Relaxed structures: PbZnTe2

In PbZnTe2, every Pb atom was replaced by Mg, Cd or Sn. Each began in the structure of PbZnTe2, and the atoms and the lattice relaxed within its symmetry.

MgZnTe2 (R-3m), unstable to distortion according to a learned potential, relaxed in PBEsol (VASP):
{"group": "R-3m", "cell": {"a": 4.077, "c": 20.286}, "sites": [["Mg", "3a", 0, 0, 0], ["Te", "6c", 0, 0, 0.2458], ["Zn", "3b", 0, 0, 0.5]]}

SnZnTe2 (R-3m), held on the lattice of PbZnTe2, relaxed in PBEsol (VASP):
{"group": "R-3m", "cell": {"a": 4.236, "c": 21.329}, "sites": [["Sn", "3a", 0, 0, 0], ["Te", "6c", 0, 0, 0.2407], ["Zn", "3b", 0, 0, 0.5]]}
